Crystal record: MnFeRh2 (Fm-3m)

This crystal was modelled from FeRh (Pm-3m) by replacing 50% of the Fe by Mn in an ordered pattern.

How was it computed?
VASP relaxed the cell in PBEsol, with PBE PAW potentials (Mn_pv, Fe, Rh_pv), a 500 eV cutoff, Gaussian smearing of 0.1 eV. That geometry also served for MS2 (GPAW). A copy was also relaxed with the machine-learned potential PET-OMat-S.

Computing times, on virtual CPUs of a shared server
Method | k-points | One run
PBEsol (VASP) | 12×12×12 | not given
MS2 (GPAW) | 12×12×12 | 2.2 min on 8 CPUs
PET-OMat-S | n/a | under 1 s on 1 CPU
One run is the wall time to compute the 4-atom cell from scratch, at fixed geometry with those k-points, plus any analysis of its bands, orbitals and charges, which differs between methods.

The formation energy's elemental references include antiferromagnetic fcc Mn. The plasma energy is the unscreened one, from the bands' slopes on the Fermi surface, which was sampled on a fine grid of its own, and not on the k-mesh. It is not the plasmon's energy, which is shifted by transitions between bands. Among metals that have been measured, Drude fits to optical data mostly come within 10% of such values for simple and noble metals. They are up to about 40% lower for transition metals and their compounds, and lower still for strongly correlated ones. Bulk MnFeRh2 was computed with parallel spins. At its relaxed geometry under PBEsol, one antiparallel start ends within 15 meV per magnetic atom, so the true order is left open.

Where are the atoms?
Cubic, Fm-3m (No. 225), with a = 5.967 Å
Mn 4a (0, 0, 0)
Fe 4b (0, 0, 1/2)
Rh 8c (1/4, 1/4, 1/4)

What does the calculation predict?
Property | PBEsol | PET-OMat-S | MS2
Formation energy (eV/atom) | −0.011 | −0.105 | n/a
Spin moment per atom (μB) | 2.16 | n/a | 2.23
Volume per atom (Å³) | 13.28 | 13.94 | n/a
Drude plasma energy (mean over directions), in eV | 3.88 | n/a | n/a

It has no band gap in PBEsol, and the states at the Fermi level are mainly Rh d, Fe d and Mn d. In ABINIT, PBEsol converged to another spin state.

What is known of its stability?
At 0 K, PBEsol finds no imaginary vibration at the zone centre.